Relaxed structures: LiBaLaTeO6

Hydrostatic pressure was applied to LiBaLaTeO6. The atoms and the lattice relaxed at each pressure.

LiBaLaTeO6 (F-43m), unstable to distortion according to a learned potential, relaxed in r2SCAN (our DFT code):
{"group": "F-43m", "cell": {"a": 8.0}, "sites": [["Ba", "4c", 0.25, 0.25, 0.25], ["La", "4d", 0.25, 0.25, 0.75], ["Li", "4a", 0, 0, 0], ["O", "24f", 0, 0, 0.2602], ["Te", "4b", 0, 0, 0.5]]}

LiBaLaTeO6 (F-43m), unstable to distortion according to a learned potential, relaxed in PBEsol (our DFT code):
{"group": "F-43m", "cell": {"a": 7.953}, "sites": [["Ba", "4c", 0.25, 0.25, 0.25], ["La", "4d", 0.25, 0.25, 0.75], ["Li", "4a", 0, 0, 0], ["O", "24f", 0, 0, 0.2581], ["Te", "4b", 0, 0, 0.5]]}

LiBaLaTeO6 (F-43m), at 4 GPa, relaxed in r2SCAN (our DFT code):
{"group": "F-43m", "cell": {"a": 7.916}, "sites": [["Ba", "4c", 0.25, 0.25, 0.25], ["La", "4d", 0.25, 0.25, 0.75], ["Li", "4a", 0, 0, 0], ["O", "24f", 0, 0, 0.2586], ["Te", "4b", 0, 0, 0.5]]}

LiBaLaTeO6 (F-43m), at 4 GPa, relaxed in PBE (VASP):
{"group": "F-43m", "cell": {"a": 7.973}, "sites": [["Ba", "4c", 0.25, 0.25, 0.25], ["La", "4d", 0.25, 0.25, 0.75], ["Li", "4a", 0, 0, 0], ["O", "24f", 0, 0, 0.2576], ["Te", "4b", 0, 0, 0.5]]}

LiBaLaTeO6 (F-43m), at 4 GPa, relaxed in PBEsol (our DFT code):
{"group": "F-43m", "cell": {"a": 7.869}, "sites": [["Ba", "4c", 0.25, 0.25, 0.25], ["La", "4d", 0.25, 0.25, 0.75], ["Li", "4a", 0, 0, 0], ["O", "24f", 0, 0, 0.2565], ["Te", "4b", 0, 0, 0.5]]}

LiBaLaTeO6 (F-43m), at 8 GPa, relaxed in r2SCAN (our DFT code):
{"group": "F-43m", "cell": {"a": 7.843}, "sites": [["Ba", "4c", 0.25, 0.25, 0.25], ["La", "4d", 0.25, 0.25, 0.75], ["Li", "4a", 0, 0, 0], ["O", "24f", 0, 0, 0.2573], ["Te", "4b", 0, 0, 0.5]]}

LiBaLaTeO6 (F-43m), at 8 GPa, relaxed in PBE (VASP):
{"group": "F-43m", "cell": {"a": 7.893}, "sites": [["Ba", "4c", 0.25, 0.25, 0.25], ["La", "4d", 0.25, 0.25, 0.75], ["Li", "4a", 0, 0, 0], ["O", "24f", 0, 0, 0.2561], ["Te", "4b", 0, 0, 0.5]]}

LiBaLaTeO6 (F-43m), at 8 GPa, relaxed in PBEsol (our DFT code):
{"group": "F-43m", "cell": {"a": 7.796}, "sites": [["Ba", "4c", 0.25, 0.25, 0.25], ["La", "4d", 0.25, 0.25, 0.75], ["Li", "4a", 0, 0, 0], ["O", "24f", 0, 0, 0.2552], ["Te", "4b", 0, 0, 0.5]]}

LiBaLaTeO6 (F-43m), at 16 GPa, relaxed in r2SCAN (our DFT code):
{"group": "F-43m", "cell": {"a": 7.722}, "sites": [["Ba", "4c", 0.25, 0.25, 0.25], ["La", "4d", 0.25, 0.25, 0.75], ["Li", "4a", 0, 0, 0], ["O", "24f", 0, 0, 0.2551], ["Te", "4b", 0, 0, 0.5]]}

LiBaLaTeO6 (F-43m), at 16 GPa, relaxed in PBE (VASP):
{"group": "F-43m", "cell": {"a": 7.761}, "sites": [["Ba", "4c", 0.25, 0.25, 0.25], ["La", "4d", 0.25, 0.25, 0.75], ["Li", "4a", 0, 0, 0], ["O", "24f", 0, 0, 0.2538], ["Te", "4b", 0, 0, 0.5]]}

LiBaLaTeO6 (F-43m), at 16 GPa, relaxed in PBEsol (our DFT code):
{"group": "F-43m", "cell": {"a": 7.674}, "sites": [["Ba", "4c", 0.25, 0.25, 0.25], ["La", "4d", 0.25, 0.25, 0.75], ["Li", "4a", 0, 0, 0], ["O", "24f", 0, 0, 0.253], ["Te", "4b", 0, 0, 0.5]]}
